Relaxed structures: Bi4SSeTe4

In Bi4SSeTe4, every Bi atom was replaced by Sc or In. Each began in the structure of Bi4SSeTe4, and the atoms and the lattice relaxed within its symmetry.

Bi4SSeTe4 (Cm), relaxed in optB88-vdW (CP2K):
{"group": "Cm", "cell": {"a": 20.311, "b": 4.4, "c": 7.614, "beta": 97.25}, "sites": [["Bi", "2a", 0.1081, 0.5, 0.2074], ["Bi", "2a", 0.1094, 0, 0.6977], ["Bi", "2a", 0.3955, 0, 0.7986], ["Bi", "2a", 0.3982, 0.5, 0.2982], ["S", "2a", 0.1759, 0, 0.3935], ["Se", "2a", 0.1831, 0.5, 0.8942], ["Te", "2a", 0.005, 0.5, 0.5029], ["Te", "2a", 0.0069, 0, 0.0021], ["Te", "2a", 0.3087, 0.5, 0.6001], ["Te", "2a", 0.3092, 0, 0.1052]]}

Sc4SSeTe4 (Cm), relaxed in optB88-vdW (CP2K):
{"group": "Cm", "cell": {"a": 19.966, "b": 4.044, "c": 7.001, "beta": 96.72}, "sites": [["S", "2a", 0.3435, 0.5, 0.615], ["Sc", "2a", 0.0942, 0, 0.6993], ["Sc", "2a", 0.0944, 0.5, 0.1971], ["Sc", "2a", 0.3955, 0, 0.7923], ["Sc", "2a", 0.396, 0.5, 0.305], ["Se", "2a", 0.3351, 0, 0.1112], ["Te", "2a", 0.1745, 0, 0.3922], ["Te", "2a", 0.1747, 0.5, 0.8909], ["Te", "2a", 0.4954, 0.5, 0.9989], ["Te", "2a", 0.4965, 0, 0.4982]]}

In4SSeTe4 (Cm), relaxed in optB88-vdW (CP2K):
{"group": "Cm", "cell": {"a": 19.725, "b": 4.189, "c": 7.434, "beta": 95.97}, "sites": [["In", "2a", 0.1026, 0, 0.7049], ["In", "2a", 0.1039, 0.5, 0.204], ["In", "2a", 0.3897, 0.5, 0.3259], ["In", "2a", 0.3902, 0, 0.8141], ["S", "2a", 0.3323, 0.5, 0.6274], ["Se", "2a", 0.3251, 0, 0.1247], ["Te", "2a", 0.1817, 0, 0.3999], ["Te", "2a", 0.1817, 0.5, 0.8963], ["Te", "2a", 0.4964, 0, 0.4512], ["Te", "2a", 0.4964, 0.5, 0.9514]]}
